Relaxed structures: WMoSi4C6

In WMoSi4C6, every W atom was replaced by Cr, Nb or Ta. Each began in the structure of WMoSi4C6, and the atoms and the lattice relaxed within its symmetry.

WMoSi4C6 (P3m1), relaxed in TM (VASP):
{"group": "P3m1", "cell": {"a": 3.08, "c": 16.166}, "sites": [["C", "1a", 0, 0, 0.2218], ["C", "1a", 0, 0, 0.5306], ["C", "1b", "1/3", "2/3", 0.3757], ["C", "1b", "1/3", "2/3", 0.8751], ["C", "1c", "2/3", "1/3", 0.0303], ["C", "1c", "2/3", "1/3", 0.7211], ["Mo", "1a", 0, 0, 0.6619], ["Si", "1a", 0, 0, 0.3399], ["Si", "1b", "1/3", "2/3", 0.4953], ["Si", "1b", "1/3", "2/3", 0.9943], ["Si", "1c", "2/3", "1/3", 0.8389], ["W", "1c", "2/3", "1/3", 0.1614]]}

WMoSi4C6 (P3m1), relaxed in HSE06 (our DFT code):
{"group": "P3m1", "cell": {"a": 3.086, "c": 16.131}, "sites": [["C", "1a", 0, 0, 0.2204], ["C", "1a", 0, 0, 0.5315], ["C", "1b", "1/3", "2/3", 0.3756], ["C", "1b", "1/3", "2/3", 0.8748], ["C", "1c", "2/3", "1/3", 0.0308], ["C", "1c", "2/3", "1/3", 0.7195], ["Mo", "1a", 0, 0, 0.6627], ["Si", "1a", 0, 0, 0.3399], ["Si", "1b", "1/3", "2/3", 0.4957], ["Si", "1b", "1/3", "2/3", 0.9945], ["Si", "1c", "2/3", "1/3", 0.8387], ["W", "1c", "2/3", "1/3", 0.1622]]}

WMoSi4C6 (P3m1), relaxed in HSE12s (our DFT code):
{"group": "P3m1", "cell": {"a": 3.08, "c": 16.089}, "sites": [["C", "1a", 0, 0, 0.2204], ["C", "1a", 0, 0, 0.5314], ["C", "1b", "1/3", "2/3", 0.3756], ["C", "1b", "1/3", "2/3", 0.8747], ["C", "1c", "2/3", "1/3", 0.0307], ["C", "1c", "2/3", "1/3", 0.7194], ["Mo", "1a", 0, 0, 0.6628], ["Si", "1a", 0, 0, 0.34], ["Si", "1b", "1/3", "2/3", 0.4957], ["Si", "1b", "1/3", "2/3", 0.9945], ["Si", "1c", "2/3", "1/3", 0.8388], ["W", "1c", "2/3", "1/3", 0.1623]]}

WMoSi4C6 (P3m1), relaxed in rev-vdW-DF2 (CP2K):
{"group": "P3m1", "cell": {"a": 3.097, "c": 16.246}, "sites": [["C", "1a", 0, 0, 0.2209], ["C", "1a", 0, 0, 0.5311], ["C", "1b", "1/3", "2/3", 0.3754], ["C", "1b", "1/3", "2/3", 0.8751], ["C", "1c", "2/3", "1/3", 0.0312], ["C", "1c", "2/3", "1/3", 0.7206], ["Mo", "1a", 0, 0, 0.6622], ["Si", "1a", 0, 0, 0.3392], ["Si", "1b", "1/3", "2/3", 0.4954], ["Si", "1b", "1/3", "2/3", 0.9946], ["Si", "1c", "2/3", "1/3", 0.8385], ["W", "1c", "2/3", "1/3", 0.1619]]}

CrMoSi4C6 (P3m1), spin-polarized, relaxed in PBEsol (our DFT code):
{"group": "P3m1", "cell": {"a": 3.086, "c": 15.751}, "sites": [["C", "1a", 0, 0, 0.2097], ["C", "1a", 0, 0, 0.5294], ["C", "1b", "1/3", "2/3", 0.3695], ["C", "1b", "1/3", "2/3", 0.8805], ["C", "1c", "2/3", "1/3", 0.039], ["C", "1c", "2/3", "1/3", 0.7215], ["Cr", "1c", "2/3", "1/3", 0.1653], ["Mo", "1a", 0, 0, 0.6628], ["Si", "1a", 0, 0, 0.331], ["Si", "1b", "1/3", "2/3", 0.0031], ["Si", "1b", "1/3", "2/3", 0.4915], ["Si", "1c", "2/3", "1/3", 0.843]]}

CrMoSi4C6 (P3m1), spin-polarized, relaxed in TM (VASP):
{"group": "P3m1", "cell": {"a": 3.084, "c": 15.77}, "sites": [["C", "1a", 0, 0, 0.211], ["C", "1a", 0, 0, 0.5285], ["C", "1b", "1/3", "2/3", 0.3697], ["C", "1b", "1/3", "2/3", 0.8803], ["C", "1c", "2/3", "1/3", 0.038], ["C", "1c", "2/3", "1/3", 0.7225], ["Cr", "1c", "2/3", "1/3", 0.165], ["Mo", "1a", 0, 0, 0.6626], ["Si", "1a", 0, 0, 0.3315], ["Si", "1b", "1/3", "2/3", 0.0026], ["Si", "1b", "1/3", "2/3", 0.4913], ["Si", "1c", "2/3", "1/3", 0.8433]]}

CrMoSi4C6 (P3m1), spin-polarized, relaxed in HSE06 (our DFT code):
{"group": "P3m1", "cell": {"a": 3.091, "c": 15.769}, "sites": [["C", "1a", 0, 0, 0.2113], ["C", "1a", 0, 0, 0.5298], ["C", "1b", "1/3", "2/3", 0.3704], ["C", "1b", "1/3", "2/3", 0.8792], ["C", "1c", "2/3", "1/3", 0.0375], ["C", "1c", "2/3", "1/3", 0.7204], ["Cr", "1c", "2/3", "1/3", 0.1656], ["Mo", "1a", 0, 0, 0.6632], ["Si", "1a", 0, 0, 0.3321], ["Si", "1b", "1/3", "2/3", 0.002], ["Si", "1b", "1/3", "2/3", 0.4919], ["Si", "1c", "2/3", "1/3", 0.8427]]}

CrMoSi4C6 (P3m1), spin-polarized, relaxed in HSE12s (our DFT code):
{"group": "P3m1", "cell": {"a": 3.088, "c": 15.745}, "sites": [["C", "1a", 0, 0, 0.2123], ["C", "1a", 0, 0, 0.5302], ["C", "1b", "1/3", "2/3", 0.371], ["C", "1b", "1/3", "2/3", 0.8784], ["C", "1c", "2/3", "1/3", 0.0366], ["C", "1c", "2/3", "1/3", 0.7199], ["Cr", "1c", "2/3", "1/3", 0.1658], ["Mo", "1a", 0, 0, 0.6632], ["Si", "1a", 0, 0, 0.3324], ["Si", "1b", "1/3", "2/3", 0.0016], ["Si", "1b", "1/3", "2/3", 0.492], ["Si", "1c", "2/3", "1/3", 0.8427]]}

NbMoSi4C6 (P3m1), spin-polarized, relaxed in PBEsol (our DFT code):
{"group": "P3m1", "cell": {"a": 3.118, "c": 16.13}, "sites": [["C", "1a", 0, 0, 0.222], ["C", "1a", 0, 0, 0.5319], ["C", "1b", "1/3", "2/3", 0.3764], ["C", "1b", "1/3", "2/3", 0.8739], ["C", "1c", "2/3", "1/3", 0.0291], ["C", "1c", "2/3", "1/3", 0.719], ["Mo", "1a", 0, 0, 0.6625], ["Nb", "1c", "2/3", "1/3", 0.1634], ["Si", "1a", 0, 0, 0.3403], ["Si", "1b", "1/3", "2/3", 0.4963], ["Si", "1b", "1/3", "2/3", 0.9938], ["Si", "1c", "2/3", "1/3", 0.8377]]}

NbMoSi4C6 (P3m1), spin-polarized, relaxed in TM (VASP):
{"group": "P3m1", "cell": {"a": 3.112, "c": 16.141}, "sites": [["C", "1a", 0, 0, 0.2229], ["C", "1a", 0, 0, 0.5308], ["C", "1b", "1/3", "2/3", 0.3763], ["C", "1b", "1/3", "2/3", 0.874], ["C", "1c", "2/3", "1/3", 0.0285], ["C", "1c", "2/3", "1/3", 0.7201], ["Mo", "1a", 0, 0, 0.6623], ["Nb", "1c", "2/3", "1/3", 0.1631], ["Si", "1a", 0, 0, 0.3406], ["Si", "1b", "1/3", "2/3", 0.496], ["Si", "1b", "1/3", "2/3", 0.9935], ["Si", "1c", "2/3", "1/3", 0.8381]]}

NbMoSi4C6 (P3m1), spin-polarized, relaxed in HSE06 (our DFT code):
{"group": "P3m1", "cell": {"a": 3.116, "c": 16.13}, "sites": [["C", "1a", 0, 0, 0.2223], ["C", "1a", 0, 0, 0.5318], ["C", "1b", "1/3", "2/3", 0.3765], ["C", "1b", "1/3", "2/3", 0.8736], ["C", "1c", "2/3", "1/3", 0.0288], ["C", "1c", "2/3", "1/3", 0.7186], ["Mo", "1a", 0, 0, 0.663], ["Nb", "1c", "2/3", "1/3", 0.1637], ["Si", "1a", 0, 0, 0.3409], ["Si", "1b", "1/3", "2/3", 0.4965], ["Si", "1b", "1/3", "2/3", 0.9931], ["Si", "1c", "2/3", "1/3", 0.8376]]}

NbMoSi4C6 (P3m1), spin-polarized, relaxed in HSE12s (our DFT code):
{"group": "P3m1", "cell": {"a": 3.111, "c": 16.088}, "sites": [["C", "1a", 0, 0, 0.2223], ["C", "1a", 0, 0, 0.5318], ["C", "1b", "1/3", "2/3", 0.3765], ["C", "1b", "1/3", "2/3", 0.8735], ["C", "1c", "2/3", "1/3", 0.0286], ["C", "1c", "2/3", "1/3", 0.7184], ["Mo", "1a", 0, 0, 0.6632], ["Nb", "1c", "2/3", "1/3", 0.1638], ["Si", "1a", 0, 0, 0.341], ["Si", "1b", "1/3", "2/3", 0.4965], ["Si", "1b", "1/3", "2/3", 0.993], ["Si", "1c", "2/3", "1/3", 0.8376]]}

TaMoSi4C6 (P3m1), relaxed in PBEsol (our DFT code):
{"group": "P3m1", "cell": {"a": 3.121, "c": 16.104}, "sites": [["C", "1a", 0, 0, 0.2213], ["C", "1a", 0, 0, 0.5315], ["C", "1b", "1/3", "2/3", 0.3759], ["C", "1b", "1/3", "2/3", 0.8741], ["C", "1c", "2/3", "1/3", 0.0297], ["C", "1c", "2/3", "1/3", 0.7191], ["Mo", "1a", 0, 0, 0.6625], ["Si", "1a", 0, 0, 0.34], ["Si", "1b", "1/3", "2/3", 0.4961], ["Si", "1b", "1/3", "2/3", 0.9943], ["Si", "1c", "2/3", "1/3", 0.838], ["Ta", "1c", "2/3", "1/3", 0.1636]]}

TaMoSi4C6 (P3m1), relaxed in TM (VASP):
{"group": "P3m1", "cell": {"a": 3.116, "c": 16.111}, "sites": [["C", "1a", 0, 0, 0.2221], ["C", "1a", 0, 0, 0.5304], ["C", "1b", "1/3", "2/3", 0.3758], ["C", "1b", "1/3", "2/3", 0.8743], ["C", "1c", "2/3", "1/3", 0.0291], ["C", "1c", "2/3", "1/3", 0.7202], ["Mo", "1a", 0, 0, 0.6622], ["Si", "1a", 0, 0, 0.3403], ["Si", "1b", "1/3", "2/3", 0.4958], ["Si", "1b", "1/3", "2/3", 0.9942], ["Si", "1c", "2/3", "1/3", 0.8384], ["Ta", "1c", "2/3", "1/3", 0.1634]]}

TaMoSi4C6 (P3m1), relaxed in HSE06 (our DFT code):
{"group": "P3m1", "cell": {"a": 3.123, "c": 16.091}, "sites": [["C", "1a", 0, 0, 0.2214], ["C", "1a", 0, 0, 0.5316], ["C", "1b", "1/3", "2/3", 0.376], ["C", "1b", "1/3", "2/3", 0.8738], ["C", "1c", "2/3", "1/3", 0.0292], ["C", "1c", "2/3", "1/3", 0.7185], ["Mo", "1a", 0, 0, 0.6629], ["Si", "1a", 0, 0, 0.3402], ["Si", "1b", "1/3", "2/3", 0.496], ["Si", "1b", "1/3", "2/3", 0.9942], ["Si", "1c", "2/3", "1/3", 0.8382], ["Ta", "1c", "2/3", "1/3", 0.1642]]}

TaMoSi4C6 (P3m1), relaxed in HSE12s (our DFT code):
{"group": "P3m1", "cell": {"a": 3.117, "c": 16.052}, "sites": [["C", "1a", 0, 0, 0.2216], ["C", "1a", 0, 0, 0.5317], ["C", "1b", "1/3", "2/3", 0.3761], ["C", "1b", "1/3", "2/3", 0.8736], ["C", "1c", "2/3", "1/3", 0.029], ["C", "1c", "2/3", "1/3", 0.7183], ["Mo", "1a", 0, 0, 0.663], ["Si", "1a", 0, 0, 0.3403], ["Si", "1b", "1/3", "2/3", 0.4961], ["Si", "1b", "1/3", "2/3", 0.9941], ["Si", "1c", "2/3", "1/3", 0.8382], ["Ta", "1c", "2/3", "1/3", 0.1642]]}

TaMoSi4C6 (P3m1), relaxed in rev-vdW-DF2 (CP2K):
{"group": "P3m1", "cell": {"a": 3.132, "c": 16.194}, "sites": [["C", "1a", 0, 0, 0.2211], ["C", "1a", 0, 0, 0.531], ["C", "1b", "1/3", "2/3", 0.3755], ["C", "1b", "1/3", "2/3", 0.8745], ["C", "1c", "2/3", "1/3", 0.0302], ["C", "1c", "2/3", "1/3", 0.7198], ["Mo", "1a", 0, 0, 0.6626], ["Si", "1a", 0, 0, 0.3394], ["Si", "1b", "1/3", "2/3", 0.4957], ["Si", "1b", "1/3", "2/3", 0.9946], ["Si", "1c", "2/3", "1/3", 0.8381], ["Ta", "1c", "2/3", "1/3", 0.1638]]}
